Orthorhombic CsRb4ICl4 from first principles

CsRb4ICl4 was built from CsRb4I5 (Immm) by replacing 80% of the I by Cl in an ordered pattern.

How was it computed?
The geometry is from HSE06 (420 eV cutoff) under symmetry constraints. Values from r2SCAN and the machine-learned potential PET-OMAD-S follow a separate relaxation.

Computing times, on virtual CPUs of a shared AMD EPYC server
Method | k-points | One run
HSE06 | 5×5×5 | 62 s on 8 CPUs
r2SCAN | 5×5×5 | 2.4 min on 1 CPU
r2SCAN+D3(BJ)-ATM | 5×5×5 | 2.3 min on 1 CPU
PET-OMAD-S | n/a | under 1 s on 1 CPU
One run is the wall time to compute the 10-atom cell from scratch, at fixed geometry with those k-points, plus any analysis of its bands, orbitals and charges, which differs between methods.

Spin-orbit coupling is left out of the properties listed below, though the crystal holds I. The formation energy's elemental references include the I2 molecule.

What does the calculation predict?
Band gap (eV): HSE06 gives 5.04, r2SCAN gives 4.57
Formation energy (eV/atom): HSE06 gives −1.988, r2SCAN gives −2.138, PET-OMAD-S gives −1.891
Volume per atom (Å³): HSE06 gives 41.28, r2SCAN gives 40.48, PET-OMAD-S gives 38.95
Bulk modulus (GPa): PET-OMAD-S gives 14
Harmonic-mean electron mass (m_e): r2SCAN gives 0.416
Shear modulus (GPa): PET-OMAD-S gives 7

In HSE06 the gap is direct.

What is known of its stability?
At 0 K, HSE06 finds no imaginary vibration at the zone centre. Its HSE06 energy of mixing from CsRb4I5 and CsRb4Cl5 in the Immm structure is +15 meV/atom.

Where are the atoms?
The crystal is orthorhombic, Imm2 (No. 44), with a = 4.854 Å, b = 6.969 Å, c = 24.411 Å. Its sites are Rb 2a (0, 0, 0.8096), 2a (0, 0, 0.2024), 2a (0, 0, 0.5889), 2a (0, 0, 0.3967); Cl 2b (1/2, 0, 0.4947), 2b (0, 1/2, 0.3996), 2b (1/2, 0, 0.1035), 2b (1/2, 0, 0.3035); I 2b (0, 1/2, 0.1987); Cs 2a (0, 0, 0.0023). Cs has 6 Cl at 3.46 to 3.49 Å.